Orthorhombic InAlB2As4 from first principles

This crystal was built from InAlB2P4 (Pmm2; itself made from InP by substitution) by replacing P by As.

How was it computed?
r2SCAN: meta-GGA DFT (our DFT code), gave the structure
G0W0@r2SCAN: many-body GW (VASP), at the r2SCAN geometry

Computing times, on virtual CPUs of a shared AMD EPYC server
Method | k-points | One run
r2SCAN (our DFT code) | 10×5×7 | 2.1 min on 1 CPU
HLE17 (VASP) | 10×5×7 | not given
r2SCAN+SOC (our DFT code) | 10×5×7 | 3 min on 2 CPUs
r2SCANh (VASP) | 6×3×4 | not given
HSE06 (VASP) | 10×6×6 | not given
G0W0@r2SCAN (VASP) | 4×2×3 | not given
RPA@r2SCAN (VASP) | n/a | not given
One run is the wall time to compute the 8-atom cell from scratch, at fixed geometry with those k-points, plus any analysis of its bands, orbitals and charges, which differs between methods. HSE06 (VASP) takes its exact exchange from every second k-point along each axis. The RPA's time for a cell covers about twenty starts of its program, on the primitive cell and several k-meshes, which count as one run.

The G0W0@r2SCAN k-mesh misses a band edge, which was reached by a step of 0.51 eV along the r2SCAN bands. For the thermal conductivity, force constants were fitted to randomly displaced supercells, with k-meshes of their own, for the phonons' Boltzmann equation with three-phonon, four-phonon and isotope scattering. The crystal is perfect, ordered and at its 0 K volume, and conduction and scattering by electrons are left out. With r2SCAN or PBEsol, half of about 90 measured crystals came within a fifth and nine in ten within a factor of 2, not counting the softest and most anharmonic, for which no value is given. A random alloy can conduct several times less than an ordered one, and tens of times less if its masses differ widely. A learned potential lacks long-range dipole forces, and is typically 10 to 25% from DFT.

What does the calculation predict?
Band gap (eV): r2SCAN gives 0.35, G0W0@r2SCAN gives 0.77
Formation energy (eV/atom): r2SCAN gives −0.017
Volume per atom (Å³): r2SCAN gives 19.19
Mean lattice thermal conductivity at 300 K (W/(m K)): r2SCAN gives 25.0

In r2SCAN the gap is indirect; the valence edge is mainly As p; the conduction edge is mainly B s and As s. The machine-learned potential PET-OMat-S disagrees on the mean lattice thermal conductivity at 300 K, giving 16.4 W/(m K). PBEsol in our DFT code disagrees on the band gap, giving 0.09 eV. The cohesive energies that follow leave out zero-point motion and spin-orbit coupling. Auxiliary-field quantum Monte Carlo (AFQMC, in our DFT code with VASP) gives a cohesive energy of 3.78 ± 0.07 eV/atom at the r2SCAN geometry, while PBEsol gives 4.10, r2SCAN gives 3.74, Hartree-Fock gives 1.99 and the RPA on Hartree-Fock's orbitals gives 3.38.

What is known of its stability?
At 0 K, r2SCAN finds no imaginary vibration at the zone centre. The RPA's numerical error is about 5 meV per atom in a crystal with a clear gap and 15 in one without, or at times three times that, so it doesn't resolve smaller differences. In RPA@r2SCAN (VASP), at the r2SCAN geometry, this crystal's formation energy from the elements is −0.031 eV/atom.

Where are the atoms?
Orthorhombic, Pmm2 (No. 25), with a = 3.705 Å, b = 7.421 Å, c = 5.584 Å
B 2h (1/2, 0.245, 0.500)
Al 1a (0, 0, 0.001)
As 1c (1/2, 0, 0.720), 2g (0, 0.237, 0.296), 1d (1/2, 1/2, 0.687)
In 1b (0, 1/2, 0.001)